Relaxed structures: Ti12PtIn3

One point defect at a time was put into Ti12PtIn3: In vacancy (site 2 of 2); Pt-on-In antisite (site 2 of 2). The perfect cell has 32 atoms. Its lattice was held, and the atoms relaxed.

Ti12PtIn3 (P4/mmm), relaxed in r2SCAN:
{"group": "P4/mmm", "cell": {"a": 4.121, "c": 16.452}, "sites": [["In", "1d", 0.5, 0.5, 0.5], ["In", "2h", 0.5, 0.5, 0.2439], ["Pt", "1c", 0.5, 0.5, 0], ["Ti", "1a", 0, 0, 0], ["Ti", "1b", 0, 0, 0.5], ["Ti", "2g", 0, 0, 0.2419], ["Ti", "4i", 0, 0.5, 0.1162], ["Ti", "4i", 0, 0.5, 0.3731]]}

Ti12PtIn3 (P4/mmm), relaxed in PBEsol:
{"group": "P4/mmm", "cell": {"a": 4.083, "c": 16.268}, "sites": [["In", "1d", 0.5, 0.5, 0.5], ["In", "2h", 0.5, 0.5, 0.2442], ["Pt", "1c", 0.5, 0.5, 0], ["Ti", "1a", 0, 0, 0], ["Ti", "1b", 0, 0, 0.5], ["Ti", "2g", 0, 0, 0.2426], ["Ti", "4i", 0, 0.5, 0.1164], ["Ti", "4i", 0, 0.5, 0.3733]]}

Ti12PtIn3 (P4/mmm), relaxed in r2SCAN+rVV10:
{"group": "P4/mmm", "cell": {"a": 4.107, "c": 16.402}, "sites": [["In", "1d", 0.5, 0.5, 0.5], ["In", "2h", 0.5, 0.5, 0.244], ["Pt", "1c", 0.5, 0.5, 0], ["Ti", "1a", 0, 0, 0], ["Ti", "1b", 0, 0, 0.5], ["Ti", "2g", 0, 0, 0.2421], ["Ti", "4i", 0, 0.5, 0.1163], ["Ti", "4i", 0, 0.5, 0.3731]]}

A neutral In vacancy (site 2 of 2) in Ti12PtIn3 (P4/mmm), 32-atom cell, relaxed in r2SCAN:
{"group": "I4mm", "cell": {"a": 5.827, "c": 32.904}, "sites": [["In", "2a", 0, 0, 0.2488], ["In", "2a", 0, 0, 0.3779], ["In", "2a", 0, 0, 0.6223], ["In", "2a", 0, 0, 0.7476], ["In", "2a", 0, 0, 0.8781], ["Pt", "2a", 0, 0, 0.0031], ["Pt", "2a", 0, 0, 0.5], ["Ti", "4b", 0, 0.5, 0.0021], ["Ti", "4b", 0, 0.5, 0.121], ["Ti", "4b", 0, 0.5, 0.2481], ["Ti", "4b", 0, 0.5, 0.3796], ["Ti", "8c", 0.2439, 0.2439, 0.1843], ["Ti", "8c", 0.2484, 0.2484, 0.8128], ["Ti", "8c", 0.2487, 0.2487, 0.9428], ["Ti", "8c", 0.2487, 0.2487, 0.0597]]}

A neutral In vacancy (site 2 of 2) in Ti12PtIn3 (P4/mmm), 32-atom cell, relaxed in PBEsol:
{"group": "I4mm", "cell": {"a": 5.774, "c": 32.537}, "sites": [["In", "2a", 0, 0, 0.249], ["In", "2a", 0, 0, 0.3776], ["In", "2a", 0, 0, 0.6226], ["In", "2a", 0, 0, 0.747], ["In", "2a", 0, 0, 0.8781], ["Pt", "2a", 0, 0, 0.0027], ["Pt", "2a", 0, 0, 0.5009], ["Ti", "4b", 0, 0.5, 0.0024], ["Ti", "4b", 0, 0.5, 0.1211], ["Ti", "4b", 0, 0.5, 0.2479], ["Ti", "4b", 0, 0.5, 0.3793], ["Ti", "8c", 0.242, 0.242, 0.1839], ["Ti", "8c", 0.2474, 0.2474, 0.8126], ["Ti", "8c", 0.2486, 0.2486, 0.0601], ["Ti", "8c", 0.2494, 0.2494, 0.9429]]}

A neutral In vacancy (site 2 of 2) in Ti12PtIn3 (P4/mmm), 32-atom cell, relaxed in r2SCAN+rVV10:
{"group": "I4mm", "cell": {"a": 5.809, "c": 32.805}, "sites": [["In", "2a", 0, 0, 0.2489], ["In", "2a", 0, 0, 0.3779], ["In", "2a", 0, 0, 0.6223], ["In", "2a", 0, 0, 0.7475], ["In", "2a", 0, 0, 0.8781], ["Pt", "2a", 0, 0, 0.003], ["Pt", "2a", 0, 0, 0.5002], ["Ti", "4b", 0, 0.5, 0.0022], ["Ti", "4b", 0, 0.5, 0.121], ["Ti", "4b", 0, 0.5, 0.2481], ["Ti", "4b", 0, 0.5, 0.3795], ["Ti", "8c", 0.2435, 0.2435, 0.1842], ["Ti", "8c", 0.2483, 0.2483, 0.8128], ["Ti", "8c", 0.2484, 0.2484, 0.0598], ["Ti", "8c", 0.2487, 0.2487, 0.9428]]}

A neutral Pt-on-In antisite (site 2 of 2) in Ti12PtIn3 (P4/mmm), 32-atom cell, relaxed in r2SCAN:
{"group": "I4mm", "cell": {"a": 5.827, "c": 32.904}, "sites": [["In", "2a", 0, 0, 0.2493], ["In", "2a", 0, 0, 0.3776], ["In", "2a", 0, 0, 0.622], ["In", "2a", 0, 0, 0.7477], ["In", "2a", 0, 0, 0.8785], ["Pt", "2a", 0, 0, 0.1221], ["Pt", "2a", 0, 0, 0.5031], ["Pt", "2a", 0, 0, 0.9994], ["Ti", "4b", 0, 0.5, 0.0014], ["Ti", "4b", 0, 0.5, 0.1215], ["Ti", "4b", 0, 0.5, 0.248], ["Ti", "4b", 0, 0.5, 0.3793], ["Ti", "8c", 0.2452, 0.2452, 0.06], ["Ti", "8c", 0.2453, 0.2453, 0.1842], ["Ti", "8c", 0.2473, 0.2473, 0.4428], ["Ti", "8c", 0.2478, 0.2478, 0.813]]}

A neutral Pt-on-In antisite (site 2 of 2) in Ti12PtIn3 (P4/mmm), 32-atom cell, relaxed in PBEsol:
{"group": "I4mm", "cell": {"a": 5.774, "c": 32.537}, "sites": [["In", "2a", 0, 0, 0.2494], ["In", "2a", 0, 0, 0.3774], ["In", "2a", 0, 0, 0.6219], ["In", "2a", 0, 0, 0.7478], ["In", "2a", 0, 0, 0.8785], ["Pt", "2a", 0, 0, 0.1222], ["Pt", "2a", 0, 0, 0.5034], ["Pt", "2a", 0, 0, 0.9994], ["Ti", "4b", 0, 0.5, 0.0013], ["Ti", "4b", 0, 0.5, 0.1215], ["Ti", "4b", 0, 0.5, 0.2482], ["Ti", "4b", 0, 0.5, 0.3791], ["Ti", "8c", 0.2445, 0.2445, 0.0599], ["Ti", "8c", 0.2457, 0.2457, 0.1843], ["Ti", "8c", 0.2463, 0.2463, 0.4427], ["Ti", "8c", 0.2476, 0.2476, 0.813]]}

A neutral Pt-on-In antisite (site 2 of 2) in Ti12PtIn3 (P4/mmm), 32-atom cell, relaxed in r2SCAN+rVV10:
{"group": "I4mm", "cell": {"a": 5.809, "c": 32.805}, "sites": [["In", "2a", 0, 0, 0.2493], ["In", "2a", 0, 0, 0.3776], ["In", "2a", 0, 0, 0.622], ["In", "2a", 0, 0, 0.7477], ["In", "2a", 0, 0, 0.8784], ["Pt", "2a", 0, 0, 0.1221], ["Pt", "2a", 0, 0, 0.5031], ["Pt", "2a", 0, 0, 0.9995], ["Ti", "4b", 0, 0.5, 0.0014], ["Ti", "4b", 0, 0.5, 0.1216], ["Ti", "4b", 0, 0.5, 0.2481], ["Ti", "4b", 0, 0.5, 0.3792], ["Ti", "8c", 0.2452, 0.2452, 0.06], ["Ti", "8c", 0.2454, 0.2454, 0.1842], ["Ti", "8c", 0.2473, 0.2473, 0.4427], ["Ti", "8c", 0.2478, 0.2478, 0.813]]}
